Relaxed structures: Mo4Te5S3

Shear strain was applied to Mo4Te5S3 between [001] and [010]. The strain is the decrease of the right angle between them, in hundredths of a radian. Indices refer to the conventional cell of the ordered crystal (Cm). Only the atoms relaxed in the strained cells.

Mo4Te5S3 (Cm), relaxed in r2SCAN+rVV10:
{"group": "Cm", "cell": {"a": 28.084, "b": 3.395, "c": 5.838, "beta": 98.7}, "sites": [["Mo", "2a", 0.1277, 0, 0.7631], ["Mo", "2a", 0.1277, 0.5, 0.2652], ["Mo", "2a", 0.3692, 0.5, 0.2409], ["Mo", "2a", 0.37, 0, 0.7266], ["S", "2a", 0.0761, 0, 0.3942], ["S", "2a", 0.1789, 0.5, 0.969], ["S", "2a", 0.3178, 0.5, 0.5311], ["Te", "2a", 0.0593, 0.5, 0.8806], ["Te", "2a", 0.1969, 0, 0.48], ["Te", "2a", 0.3024, 0, 0.0167], ["Te", "2a", 0.4354, 0, 0.1157], ["Te", "2a", 0.4386, 0.5, 0.617]]}

Mo4Te5S3 (Cm), relaxed in rVV10:
{"group": "Cm", "cell": {"a": 28.063, "b": 3.449, "c": 5.92, "beta": 98.5}, "sites": [["Mo", "2a", 0.1279, 0.5, 0.2646], ["Mo", "2a", 0.1279, 0, 0.762], ["Mo", "2a", 0.3689, 0.5, 0.2417], ["Mo", "2a", 0.3698, 0, 0.7274], ["S", "2a", 0.0756, 0, 0.3944], ["S", "2a", 0.1795, 0.5, 0.9669], ["S", "2a", 0.317, 0.5, 0.5335], ["Te", "2a", 0.0582, 0.5, 0.8808], ["Te", "2a", 0.1984, 0, 0.4778], ["Te", "2a", 0.3009, 0, 0.0186], ["Te", "2a", 0.4363, 0, 0.1159], ["Te", "2a", 0.4396, 0.5, 0.6164]]}

Mo4Te5S3 (Cm), +1.5% shear strain between [001] and [010], relaxed in r2SCAN+rVV10:
12
Lattice="0.0255 3.3946 0.0001 -5.8381 -0.0437 -0.0176 2.0768 -1.6819 13.8875" pbc="T T T"
Te -1.987 -0.011 1.698
Te -4.888 1.667 1.778
Mo -3.893 -0.029 3.618
Mo -1.048 1.686 3.607
S -1.985 -0.012 5.053
Te -4.911 1.667 5.471
Te -1.748 1.679 8.41
S 1.17 0.004 8.919
Mo -2.726 -0.02 10.327
Mo 0.194 1.699 10.336
S -1.745 1.68 11.764
Te 1.152 0.003 12.239

Mo4Te5S3 (Cm), +1.5% shear strain between [001] and [010], relaxed in rVV10:
12
Lattice="0.0259 3.4487 0 -5.9209 -0.0444 0.0013 2.0612 -1.7088 13.8827" pbc="T T T"
Te -2.02 -0.012 1.677
Te -4.957 1.694 1.771
Mo -3.945 -0.03 3.642
Mo -1.06 1.713 3.615
S -2.002 -0.012 5.08
Te -4.971 1.693 5.53
Te -1.828 1.706 8.376
S 1.133 0.005 8.899
Mo -2.811 -0.02 10.333
Mo 0.147 1.726 10.332
S -1.813 1.707 11.785
Te 1.126 0.003 12.265

Mo4Te5S3 (Cm), +3% shear strain between [001] and [010], relaxed in r2SCAN+rVV10:
12
Lattice="0.051 3.3946 0.0002 -5.8381 -0.0874 -0.0176 2.0641 -1.6666 13.8874" pbc="T T T"
Te -1.978 -0.023 1.699
Te -4.866 1.636 1.778
Mo -3.885 -0.058 3.618
Mo -1.026 1.675 3.607
S -1.976 -0.024 5.052
Te -4.89 1.636 5.471
Te -1.743 1.662 8.409
S 1.161 0.009 8.919
Mo -2.735 -0.039 10.327
Mo 0.198 1.701 10.336
S -1.74 1.663 11.764
Te 1.144 0.006 12.239

Mo4Te5S3 (Cm), +3% shear strain between [001] and [010], relaxed in rVV10:
12
Lattice="0.0517 3.4487 0 -5.9209 -0.0888 0.0013 2.0483 -1.6932 13.8827" pbc="T T T"
Te -2.023 -0.024 1.678
Te -4.946 1.662 1.772
Mo -3.948 -0.06 3.643
Mo -1.05 1.701 3.616
S -2.005 -0.025 5.081
Te -4.961 1.662 5.531
Te -1.813 1.688 8.375
S 1.136 0.01 8.898
Mo -2.809 -0.039 10.332
Mo 0.162 1.729 10.331
S -1.797 1.69 11.784
Te 1.128 0.006 12.263

Mo4Te5S3 (Cm), +4.5% shear strain between [001] and [010], relaxed in r2SCAN+rVV10:
12
Lattice="0.0765 3.3946 0.0002 -5.8381 -0.1311 -0.0176 2.0513 -1.6513 13.8874" pbc="T T T"
Te -1.982 -0.035 1.699
Te -4.857 1.607 1.778
Mo -3.888 -0.087 3.619
Mo -1.016 1.664 3.607
S -1.98 -0.036 5.052
Te -4.88 1.606 5.472
Te -1.728 1.643 8.409
S 1.165 0.013 8.92
Mo -2.732 -0.059 10.326
Mo 0.213 1.703 10.336
S -1.724 1.645 11.764
Te 1.147 0.009 12.239

Mo4Te5S3 (Cm), +4.5% shear strain between [001] and [010], relaxed in rVV10:
12
Lattice="0.0776 3.4487 0 -5.9209 -0.1332 0.0013 2.0353 -1.6776 13.8827" pbc="T T T"
Te -2.023 -0.036 1.678
Te -4.933 1.631 1.772
Mo -3.948 -0.09 3.643
Mo -1.036 1.689 3.616
S -2.005 -0.038 5.08
Te -4.948 1.63 5.531
Te -1.8 1.671 8.375
S 1.136 0.014 8.899
Mo -2.809 -0.059 10.332
Mo 0.175 1.731 10.331
S -1.784 1.673 11.783
Te 1.128 0.009 12.263
